Relaxed structures: Cu

Films of Cu with (110) faces were cut to different thicknesses. Each has the bulk's composition, and bare surfaces. The in-plane lattice was held at the bulk's, and all atoms relaxed.

The (110) surface of Cu (Fm-3m), 5.0 Å film, relaxed in PBEsol:
4
Lattice="2.5203 0 0 0 3.5642 0 0 0 16.7738" pbc="T T F"
Cu 1.26 1.782 6.594
Cu 0 0 7.703
Cu 1.26 1.782 9.071
Cu 0 0 10.18

The (110) surface of Cu (Fm-3m), 6.3 Å film, relaxed in PBEsol:
5
Lattice="2.5203 0 0 0 3.5642 0 0 0 18.0317" pbc="T T F"
Cu 1.26 1.782 6.587
Cu 0 0 7.726
Cu 1.26 1.782 9.016
Cu 0 0 10.306
Cu 1.26 1.782 11.445

The (110) surface of Cu (Fm-3m), 7.5 Å film, relaxed in PBEsol:
6
Lattice="2.5203 0 0 0 3.5642 0 0 0 19.2897" pbc="T T F"
Cu 1.26 1.782 6.582
Cu 0 0 7.713
Cu 1.26 1.782 9.033
Cu 0 0 10.256
Cu 1.26 1.782 11.576
Cu 0 0 12.707

The (110) surface of Cu (Fm-3m), 8.8 Å film, relaxed in PBEsol:
7
Lattice="2.5203 0 0 0 3.5642 0 0 0 20.5476" pbc="T T F"
Cu 1.26 1.782 6.58
Cu 0 0 7.718
Cu 1.26 1.782 9.024
Cu 0 0 10.274
Cu 1.26 1.782 11.523
Cu 0 0 12.83
Cu 1.26 1.782 13.968
